Computed properties of MgCd2HgS4 (P1)

This crystal was built from MgCd2HgTe4 (Cm; itself made from CdTe by substitution) by replacing Te by S, then rearranging the Mg and Hg atoms into a pattern of space group P1.

The geometry is from PBEsol (VASP, 450 eV cutoff). Single-point runs followed with the hybrid HSE06@PBE (GPAW).

Computing times, on virtual CPUs of a shared server
Method | k-points | One run
PBEsol (VASP) | 3×3×2 | not given
r2SCAN (VASP) | 3×3×2 | not given
HSE06@PBE (GPAW) | 2×2×1 | 2.8 min on 6 CPUs
One run is the wall time to compute the 24-atom cell from scratch, at fixed geometry with those k-points, plus any analysis of its bands, orbitals and charges, which differs between methods.

Spin-orbit coupling is left out of the properties listed below, though the crystal holds Hg. The formation energy's elemental references include the S8 molecule.

The crystal is triclinic (P1). Its primitive cell in extended XYZ format, in Å:
24
Lattice="-4.2596 -2.0681 -6.2616 3.3158 4.068 -6.2919 7.5706 -6.1724 -0.0184" pbc="T T T"
Mg 7.389 -4.135 -6.785
Mg -0.199 -2.081 -6.794
Mg 5.724 -2.066 -3.669
Hg 7.391 -0.049 -6.808
Hg 5.727 -6.175 -3.71
Hg 1.462 -0.059 -9.863
Cd 2.196 -0.044 -4.193
Cd 2.206 -4.111 -4.186
Cd 5.493 -4.167 -10.448
Cd 3.882 2.029 -7.319
Cd 3.859 -2.119 -7.307
Cd 3.89 -6.195 -7.345
S 0.003 -0.035 -5.454
S -0.032 -4.066 -5.362
S 7.505 -2.146 -5.35
S 5.227 -4.141 -7.942
S 1.898 -0.009 -1.688
S 5.127 -0.052 -7.992
S 1.613 2.043 -8.438
S 1.605 -2.181 -8.458
S 5.922 -4.075 -2.275
S 3.457 -6.186 -4.864
S 3.484 2.024 -4.834
S 3.557 -2.076 -4.804

Band gap (eV): PBEsol gives 1.13, HSE06@PBE gives 2.19
Formation energy (eV/atom): PBEsol gives −0.704
Volume per atom (Å³): PBEsol gives 24.38

In PBEsol the gap is direct in this ordered cell; the valence edge is mainly S p; the conduction edge is mainly S s and Hg s.

At 0 K, the machine-learned potential MACE-MPA-0 finds no imaginary vibration at the zone centre.